Relaxed structures: Mo2Ag2Cu

Hydrostatic pressure was applied to Mo2Ag2Cu. The atoms and the lattice relaxed at each pressure.

Mo2Ag2Cu (I4mm), relaxed in r2SCAN (our DFT code):
{"group": "I4mm", "cell": {"a": 2.665, "c": 21.445}, "sites": [["Ag", "2a", 0, 0, 0.1967], ["Ag", "2a", 0, 0, 0.4088], ["Cu", "2a", 0, 0, 0.0014], ["Mo", "2a", 0, 0, 0.5898], ["Mo", "2a", 0, 0, 0.8032]]}

Mo2Ag2Cu (I4mm), relaxed in PBEsol (our DFT code):
{"group": "I4mm", "cell": {"a": 2.656, "c": 21.113}, "sites": [["Ag", "2a", 0, 0, 0.1969], ["Ag", "2a", 0, 0, 0.4082], ["Cu", "2a", 0, 0, 0.0014], ["Mo", "2a", 0, 0, 0.5904], ["Mo", "2a", 0, 0, 0.8031]]}

Mo2Ag2Cu (I4mm), relaxed in optB88-vdW (VASP):
{"group": "I4mm", "cell": {"a": 2.683, "c": 21.572}, "sites": [["Ag", "2a", 0, 0, 0.1969], ["Ag", "2a", 0, 0, 0.4081], ["Cu", "2a", 0, 0, 0.0016], ["Mo", "2a", 0, 0, 0.5905], ["Mo", "2a", 0, 0, 0.803]]}

Mo2Ag2Cu (I4mm), relaxed in r2SCAN+SOC (our DFT code):
{"group": "I4mm", "cell": {"a": 2.666, "c": 21.431}, "sites": [["Ag", "2a", 0, 0, 0.1967], ["Ag", "2a", 0, 0, 0.4088], ["Cu", "2a", 0, 0, 0.0014], ["Mo", "2a", 0, 0, 0.5898], ["Mo", "2a", 0, 0, 0.8032]]}

Mo2Ag2Cu (I4mm), relaxed in HSE06 (our DFT code):
{"group": "I4mm", "cell": {"a": 2.658, "c": 21.589}, "sites": [["Ag", "2a", 0, 0, 0.1969], ["Ag", "2a", 0, 0, 0.4081], ["Cu", "2a", 0, 0, 0.0015], ["Mo", "2a", 0, 0, 0.5904], ["Mo", "2a", 0, 0, 0.8031]]}

Mo2Ag2Cu (I4mm), relaxed in HSE12s+SOC (our DFT code):
{"group": "I4mm", "cell": {"a": 2.649, "c": 21.774}, "sites": [["Ag", "2a", 0, 0, 0.197], ["Ag", "2a", 0, 0, 0.408], ["Cu", "2a", 0, 0, 0.0013], ["Mo", "2a", 0, 0, 0.5909], ["Mo", "2a", 0, 0, 0.8029]]}

Mo2Ag2Cu (I4mm), at 4 GPa, relaxed in r2SCAN (our DFT code):
{"group": "I4mm", "cell": {"a": 2.651, "c": 21.22}, "sites": [["Ag", "2a", 0, 0, 0.1967], ["Ag", "2a", 0, 0, 0.4089], ["Cu", "2a", 0, 0, 0.0011], ["Mo", "2a", 0, 0, 0.5899], ["Mo", "2a", 0, 0, 0.8033]]}

Mo2Ag2Cu (I4mm), at 4 GPa, relaxed in PBEsol (our DFT code):
{"group": "I4mm", "cell": {"a": 2.642, "c": 20.912}, "sites": [["Ag", "2a", 0, 0, 0.197], ["Ag", "2a", 0, 0, 0.4083], ["Cu", "2a", 0, 0, 0.0011], ["Mo", "2a", 0, 0, 0.5904], ["Mo", "2a", 0, 0, 0.8032]]}

Mo2Ag2Cu (I4mm), at 4 GPa, relaxed in optB88-vdW (VASP):
{"group": "I4mm", "cell": {"a": 2.667, "c": 21.329}, "sites": [["Ag", "2a", 0, 0, 0.1969], ["Ag", "2a", 0, 0, 0.4083], ["Cu", "2a", 0, 0, 0.0013], ["Mo", "2a", 0, 0, 0.5905], ["Mo", "2a", 0, 0, 0.8031]]}

Mo2Ag2Cu (I4mm), at 4 GPa, relaxed in r2SCAN+SOC (our DFT code):
{"group": "I4mm", "cell": {"a": 2.651, "c": 21.21}, "sites": [["Ag", "2a", 0, 0, 0.1967], ["Ag", "2a", 0, 0, 0.409], ["Cu", "2a", 0, 0, 0.0011], ["Mo", "2a", 0, 0, 0.5899], ["Mo", "2a", 0, 0, 0.8033]]}

Mo2Ag2Cu (I4mm), at 4 GPa, relaxed in HSE06 (our DFT code):
{"group": "I4mm", "cell": {"a": 2.643, "c": 21.346}, "sites": [["Ag", "2a", 0, 0, 0.1969], ["Ag", "2a", 0, 0, 0.4083], ["Cu", "2a", 0, 0, 0.0011], ["Mo", "2a", 0, 0, 0.5904], ["Mo", "2a", 0, 0, 0.8032]]}

Mo2Ag2Cu (I4mm), at 4 GPa, relaxed in HSE12s+SOC (our DFT code):
{"group": "I4mm", "cell": {"a": 2.635, "c": 21.501}, "sites": [["Ag", "2a", 0, 0, 0.197], ["Ag", "2a", 0, 0, 0.4082], ["Cu", "2a", 0, 0, 0.0009], ["Mo", "2a", 0, 0, 0.5907], ["Mo", "2a", 0, 0, 0.8031]]}

Mo2Ag2Cu (I4mm), at 8 GPa, relaxed in r2SCAN (our DFT code):
{"group": "I4mm", "cell": {"a": 2.638, "c": 21.024}, "sites": [["Ag", "2a", 0, 0, 0.1968], ["Ag", "2a", 0, 0, 0.409], ["Cu", "2a", 0, 0, 0.0009], ["Mo", "2a", 0, 0, 0.5899], ["Mo", "2a", 0, 0, 0.8034]]}

Mo2Ag2Cu (I4mm), at 8 GPa, relaxed in PBEsol (our DFT code):
{"group": "I4mm", "cell": {"a": 2.629, "c": 20.734}, "sites": [["Ag", "2a", 0, 0, 0.197], ["Ag", "2a", 0, 0, 0.4085], ["Cu", "2a", 0, 0, 0.0009], ["Mo", "2a", 0, 0, 0.5904], ["Mo", "2a", 0, 0, 0.8033]]}

Mo2Ag2Cu (I4mm), at 8 GPa, relaxed in optB88-vdW (VASP):
{"group": "I4mm", "cell": {"a": 2.653, "c": 21.118}, "sites": [["Ag", "2a", 0, 0, 0.197], ["Ag", "2a", 0, 0, 0.4084], ["Cu", "2a", 0, 0, 0.001], ["Mo", "2a", 0, 0, 0.5905], ["Mo", "2a", 0, 0, 0.8032]]}

Mo2Ag2Cu (I4mm), at 8 GPa, relaxed in r2SCAN+SOC (our DFT code):
{"group": "I4mm", "cell": {"a": 2.638, "c": 21.016}, "sites": [["Ag", "2a", 0, 0, 0.1968], ["Ag", "2a", 0, 0, 0.409], ["Cu", "2a", 0, 0, 0.0009], ["Mo", "2a", 0, 0, 0.5899], ["Mo", "2a", 0, 0, 0.8034]]}

Mo2Ag2Cu (I4mm), at 8 GPa, relaxed in HSE06 (our DFT code):
{"group": "I4mm", "cell": {"a": 2.63, "c": 21.138}, "sites": [["Ag", "2a", 0, 0, 0.197], ["Ag", "2a", 0, 0, 0.4085], ["Cu", "2a", 0, 0, 0.0009], ["Mo", "2a", 0, 0, 0.5904], ["Mo", "2a", 0, 0, 0.8033]]}

Mo2Ag2Cu (I4mm), at 8 GPa, relaxed in HSE12s+SOC (our DFT code):
{"group": "I4mm", "cell": {"a": 2.622, "c": 21.275}, "sites": [["Ag", "2a", 0, 0, 0.197], ["Ag", "2a", 0, 0, 0.4084], ["Cu", "2a", 0, 0, 0.0006], ["Mo", "2a", 0, 0, 0.5907], ["Mo", "2a", 0, 0, 0.8032]]}

Mo2Ag2Cu (I4mm), at 12 GPa, relaxed in r2SCAN (our DFT code):
{"group": "I4mm", "cell": {"a": 2.625, "c": 20.851}, "sites": [["Ag", "2a", 0, 0, 0.1968], ["Ag", "2a", 0, 0, 0.4091], ["Cu", "2a", 0, 0, 0.0007], ["Mo", "2a", 0, 0, 0.59], ["Mo", "2a", 0, 0, 0.8034]]}

Mo2Ag2Cu (I4mm), at 12 GPa, relaxed in PBEsol (our DFT code):
{"group": "I4mm", "cell": {"a": 2.618, "c": 20.574}, "sites": [["Ag", "2a", 0, 0, 0.197], ["Ag", "2a", 0, 0, 0.4085], ["Cu", "2a", 0, 0, 0.0007], ["Mo", "2a", 0, 0, 0.5904], ["Mo", "2a", 0, 0, 0.8033]]}

Mo2Ag2Cu (I4mm), at 12 GPa, relaxed in optB88-vdW (VASP):
{"group": "I4mm", "cell": {"a": 2.641, "c": 20.932}, "sites": [["Ag", "2a", 0, 0, 0.197], ["Ag", "2a", 0, 0, 0.4085], ["Cu", "2a", 0, 0, 0.0008], ["Mo", "2a", 0, 0, 0.5905], ["Mo", "2a", 0, 0, 0.8032]]}

Mo2Ag2Cu (I4mm), at 12 GPa, relaxed in r2SCAN+SOC (our DFT code):
{"group": "I4mm", "cell": {"a": 2.625, "c": 20.844}, "sites": [["Ag", "2a", 0, 0, 0.1968], ["Ag", "2a", 0, 0, 0.4091], ["Cu", "2a", 0, 0, 0.0007], ["Mo", "2a", 0, 0, 0.5899], ["Mo", "2a", 0, 0, 0.8034]]}

Mo2Ag2Cu (I4mm), at 12 GPa, relaxed in HSE06 (our DFT code):
{"group": "I4mm", "cell": {"a": 2.617, "c": 20.956}, "sites": [["Ag", "2a", 0, 0, 0.197], ["Ag", "2a", 0, 0, 0.4086], ["Cu", "2a", 0, 0, 0.0007], ["Mo", "2a", 0, 0, 0.5904], ["Mo", "2a", 0, 0, 0.8034]]}

Mo2Ag2Cu (I4mm), at 12 GPa, relaxed in HSE12s+SOC (our DFT code):
{"group": "I4mm", "cell": {"a": 2.61, "c": 21.078}, "sites": [["Ag", "2a", 0, 0, 0.197], ["Ag", "2a", 0, 0, 0.4086], ["Cu", "2a", 0, 0, 0.0004], ["Mo", "2a", 0, 0, 0.5906], ["Mo", "2a", 0, 0, 0.8033]]}
